Trigonal HgSiNP from first principles

The starting structure is that of GaP (P6_3mc), with half of the P replaced by N and Ga replaced by equal parts of Hg and Si in one ordered arrangement.

How was it computed?
We optimised the atoms and lattice with plane-wave PBE in VASP, keeping the symmetry. We then ran the hybrid HSE06+D3(BJ) (VASP) on the result. For comparison we relaxed it with the machine-learned potential PET-OMat-S.

Computing times, on virtual CPUs of a shared server
Method | k-points | One run
PBE (VASP) | 9×9×4 | 26 s on 1 CPU
rSCAN (VASP) | 9×9×4 | 2.1 min on 1 CPU
HSE06+D3(BJ) (VASP) | 5×5×3 | 5.9 min on 1 CPU
PET-OMat-S | n/a | under 1 s on 1 CPU
One run is the wall time to compute the 4-atom cell from scratch, at fixed geometry with those k-points, plus any analysis of its bands, orbitals and charges, which differs between methods.

Spin-orbit coupling is left out of the properties listed below, though the crystal holds Hg. The formation energy's elemental references include orthorhombic P.

Where are the atoms?
The crystal is trigonal (P3m1). Its primitive cell in POSCAR format:
HgSiNP
1.0
1.8192 3.151 0
1.8192 -3.151 0
0 0 -6.1923
N Si P Hg
1 1 1 1
Direct
0 0 0.8222
0 0 0.5513
0.6667 0.3333 0.3895
0.6667 0.3333 0.985

Si has 1 N at 1.68 and 3 P at 2.33 Å; Hg has 3 N at 2.33 and 1 P at 2.50 Å.

What does the calculation predict?
Property | PBE | HSE06+D3(BJ) | PET-OMat-S
Band gap (eV) | 0.07 | 0.89 | n/a
Formation energy (eV/atom) | 0.157 | n/a | 0.128
Volume per atom (Å³) | 17.75 | n/a | 17.69
Bulk modulus (GPa) | 87 | n/a | 87

The PBE gap is so narrow that the bands may be crossed or inverted. G0W0@PBE in the program ABINIT has no result, as it failed a test of convergence. G0W0@PBE in the program VASP has no result, as it needs a gap in the underlying bands, and they have none.

What is known of its stability?
At 0 K, PBE finds no imaginary vibration at the zone centre. In PBE it is unstable against its elements.